Relaxed structures: Sn3Si5Ge8

In Sn3Si5Ge8, one Si atom in 10 (site 3 of 3) was replaced by Al or Sb. All runs used one cell of 32 atoms, in which the atoms and the lattice relaxed.

Al substituting for Si (site 3 of 3) in Sn3Si5Ge8 (I-4), 1 in 10, relaxed in r2SCAN:
32
Lattice="5.7475 5.7773 0 -5.7698 5.7996 0 -2.8849 2.8998 11.4954" pbc="T T T"
Sn -2.885 2.9 0.048
Ge -4.548 7.257 1.438
Ge -1.244 10.119 1.438
Ge -1.232 4.322 1.495
Ge 1.209 7.255 1.495
Sn -2.889 5.822 2.867
Sn 2.866 5.755 2.867
Si 0.014 2.869 2.969
Si -0.036 8.707 2.969
Ge -1.427 1.525 4.409
Ge 1.41 4.22 4.394
Ge -1.433 7.357 4.394
Ge 1.405 10.052 4.409
Si -5.77 5.8 5.7
Al -0.011 5.788 5.686
Si -2.885 2.9 5.821
Si -2.896 8.688 5.753
Ge -1.373 4.283 7.116
Ge -4.396 7.265 7.086
Ge 1.35 7.294 7.116
Ge -1.396 10.111 7.086
Si -5.784 8.667 8.514
Si -0.008 8.71 8.514
Sn -2.888 5.777 8.625
Sn -2.904 11.6 8.625
Ge -1.42 7.45 10.024
Ge -4.372 9.926 10.024
Ge -7.158 7.428 10.056
Ge 1.366 9.948 10.056
Si -2.885 2.9 11.454
Sn -0.011 5.788 11.484
Si -2.896 8.688 11.494

Al substituting for Si (site 3 of 3) in Sn3Si5Ge8 (I-4), 1 in 10, relaxed in PBEsol (doubtful: it relaxed to a cell whose proportions differ from the given one's by over 8%):
32
Lattice="5.7457 5.7632 0 -5.7664 5.7839 0 -2.8832 2.8919 11.4651" pbc="T T T"
Sn -2.883 2.892 0.06
Ge -4.557 7.241 1.431
Ge -1.231 10.09 1.431
Ge -1.221 4.309 1.495
Ge 1.2 7.238 1.495
Sn 2.869 5.738 2.85
Sn -2.889 5.81 2.85
Si 0.014 2.86 2.974
Si -0.035 8.687 2.974
Ge -1.433 1.521 4.399
Ge 1.419 4.208 4.383
Ge -1.439 7.34 4.383
Ge 1.413 10.026 4.399
Si -5.766 5.784 5.678
Al -0.01 5.774 5.66
Si -2.894 8.666 5.749
Si -2.883 2.892 5.813
Ge -1.371 4.279 7.093
Ge -4.392 7.241 7.065
Ge 1.35 7.268 7.093
Ge -1.395 10.09 7.065
Si -5.779 8.643 8.48
Si -0.008 8.688 8.48
Sn -2.888 5.759 8.612
Sn -2.899 11.572 8.612
Ge -7.143 7.412 10.029
Ge -1.414 7.437 9.995
Ge -4.373 9.894 9.995
Ge 1.356 9.919 10.029
Si -2.883 2.892 11.415
Sn -0.01 5.774 11.456
Si -2.894 8.666 11.462

Sb substituting for Si (site 3 of 3) in Sn3Si5Ge8 (I-4), 1 in 10, relaxed in r2SCAN:
32
Lattice="5.7907 5.8108 0 -5.8562 5.8763 0 -2.9281 2.9381 11.4351" pbc="T T T"
Si -0.033 5.844 0.01
Sn -2.928 2.938 0.05
Ge -4.639 7.341 1.411
Ge -1.283 10.223 1.411
Ge -1.252 4.361 1.492
Ge 1.187 7.326 1.492
Sn 2.911 5.825 2.808
Sn -2.976 5.862 2.808
Si -0.01 2.867 2.94
Si -0.056 8.82 2.94
Ge 1.559 4.128 4.269
Ge -1.624 7.559 4.269
Ge -1.439 1.535 4.392
Ge 1.374 10.152 4.392
Sb -0.033 5.844 5.585
Si -2.928 2.938 5.748
Si -5.856 5.876 5.666
Si -2.961 8.782 5.801
Ge -4.493 7.344 7.056
Ge -1.429 10.22 7.056
Ge -1.485 4.269 7.173
Ge 1.42 7.418 7.173
Si -5.856 8.759 8.49
Si -0.066 8.804 8.49
Sn -2.968 5.882 8.616
Sn -2.954 11.681 8.616
Ge -7.267 7.531 10.003
Ge -1.46 7.532 9.998
Ge -4.462 10.032 9.998
Ge 1.345 10.032 10.003
Si -2.928 2.938 11.373
Sn -0.033 5.844 11.431

Sb substituting for Si (site 3 of 3) in Sn3Si5Ge8 (I-4), 1 in 10, relaxed in PBEsol (doubtful: it relaxed to a cell whose proportions differ from the given one's by over 8%):
32
Lattice="5.7839 5.7993 0 -5.853 5.8683 0 -2.9265 2.9342 11.4013" pbc="T T T"
Sn -2.926 2.934 0.048
Sn 2.892 2.9 0.002
Si -0.035 5.834 0.009
Ge -4.648 7.335 1.41
Ge -1.274 10.201 1.41
Ge -1.244 4.348 1.486
Ge 1.175 7.319 1.486
Sn -2.98 5.845 2.783
Sn 2.911 5.822 2.783
Si -0.015 2.863 2.942
Si -0.054 8.804 2.942
Ge 1.564 4.127 4.251
Ge -1.633 7.541 4.251
Ge -1.445 1.534 4.385
Ge 1.376 10.133 4.385
Sb -0.035 5.834 5.559
Si -5.853 5.868 5.638
Si -2.926 2.934 5.737
Si -2.961 8.768 5.799
Ge -4.494 7.326 7.033
Ge -1.428 10.21 7.033
Ge -1.487 4.27 7.155
Ge 1.418 7.398 7.155
Si -5.851 8.748 8.453
Si -0.071 8.788 8.453
Sn -2.968 5.877 8.602
Sn -2.954 11.659 8.602
Ge -7.258 7.529 9.972
Ge -1.455 7.527 9.973
Ge -4.467 10.009 9.973
Ge 1.336 10.007 9.972
Si -2.926 2.934 11.336
